Relaxed structures: InGa2AlO6

One point defect at a time was put into InGa2AlO6: In-on-Al antisite; In vacancy; Al-on-In antisite. The perfect cell has 40 atoms. Its lattice was held, and the atoms relaxed.

InGa2AlO6 (R3), relaxed in r2SCAN (VASP):
{"group": "R3", "cell": {"a": 5.072, "c": 13.65}, "sites": [["Al", "3a", 0, 0, 0.1513], ["Ga", "3a", 0, 0, 0.3597], ["Ga", "3a", 0, 0, 0.851], ["In", "3a", 0, 0, 0.6379], ["O", "9b", 0.007, 0.6837, 0.7539], ["O", "9b", 0.0619, 0.3672, 0.9128]]}

A neutral In-on-Al antisite in InGa2AlO6 (R3), 40-atom cell, relaxed in r2SCAN (VASP):
{"group": "R3", "cell": {"a": 10.143, "c": 13.65}, "sites": [["Al", "9b", 0.0012, 0.5013, 0.8493], ["Ga", "3a", 0, 0, 0.1493], ["Ga", "3a", 0, 0, 0.6392], ["Ga", "9b", 0.0068, 0.5021, 0.149], ["Ga", "9b", 0.1697, 0.8294, 0.9762], ["In", "3a", 0, 0, 0.3622], ["In", "3a", 0, 0, 0.8608], ["In", "9b", 0.0031, 0.5009, 0.3638], ["O", "9b", 0.0005, 0.6606, 0.2441], ["O", "9b", 0.0035, 0.1717, 0.5775], ["O", "9b", 0.0068, 0.1609, 0.2465], ["O", "9b", 0.0298, 0.8476, 0.0856], ["O", "9b", 0.0325, 0.3473, 0.088], ["O", "9b", 0.1491, 0.4723, 0.5829], ["O", "9b", 0.1543, 0.6854, 0.0865], ["O", "9b", 0.1614, 0.1375, 0.7467]]}

A neutral In vacancy in InGa2AlO6 (R3), 40-atom cell, spin-polarized, relaxed in r2SCAN (VASP):
{"group": "R3", "cell": {"a": 10.143, "c": 13.65}, "sites": [["Al", "3a", 0, 0, 0.8495], ["Al", "9b", 0.1636, 0.3341, 0.1839], ["Ga", "3a", 0, 0, 0.1743], ["Ga", "3a", 0, 0, 0.64], ["Ga", "9b", 0.1669, 0.3369, 0.4828], ["Ga", "9b", 0.1695, 0.3439, 0.9721], ["In", "9b", 0.1679, 0.3368, 0.6953], ["O", "9b", 0.0042, 0.6623, 0.247], ["O", "9b", 0.0055, 0.1683, 0.2417], ["O", "9b", 0.0071, 0.1745, 0.5769], ["O", "9b", 0.0313, 0.3507, 0.0846], ["O", "9b", 0.0336, 0.8447, 0.0881], ["O", "9b", 0.1414, 0.6866, 0.0865], ["O", "9b", 0.1485, 0.1366, 0.7533], ["O", "9b", 0.1688, 0.4949, 0.5793]]}
